Relaxed structures: Pb2HfTiO6

In Pb2HfTiO6, every Ti atom was replaced by Zr, Nb or Sn. Each began in the structure of Pb2HfTiO6, and the atoms and the lattice relaxed within its symmetry.

Pb2HfNbO6 (P4/mmm), unstable to distortion according to a learned potential, relaxed in PBEsol (VASP):
{"group": "P4/mmm", "cell": {"a": 5.761, "c": 4.075}, "sites": [["Hf", "1d", 0.5, 0.5, 0.5], ["Nb", "1b", 0, 0, 0.5], ["O", "1a", 0, 0, 0], ["O", "1c", 0.5, 0.5, 0], ["O", "4k", 0.246, 0.246, 0.5], ["Pb", "2f", 0, 0.5, 0]]}

Pb2HfSnO6 (P4/mmm), unstable to distortion according to a learned potential, relaxed in PBEsol (VASP):
{"group": "P4/mmm", "cell": {"a": 5.77, "c": 4.11}, "sites": [["Hf", "1d", 0.5, 0.5, 0.5], ["O", "1a", 0, 0, 0], ["O", "1c", 0.5, 0.5, 0], ["O", "4k", 0.2495, 0.2495, 0.5], ["Pb", "2f", 0, 0.5, 0], ["Sn", "1b", 0, 0, 0.5]]}

Pb2HfZrO6 (P4/mmm), held on the lattice of Pb2HfTiO6, relaxed in PBEsol (VASP):
{"group": "P4/mmm", "cell": {"a": 5.662, "c": 4.039}, "sites": [["Hf", "1d", 0.5, 0.5, 0.5], ["O", "1a", 0, 0, 0], ["O", "1c", 0.5, 0.5, 0], ["O", "4k", 0.2511, 0.2511, 0.5], ["Pb", "2f", 0, 0.5, 0], ["Zr", "1b", 0, 0, 0.5]]}
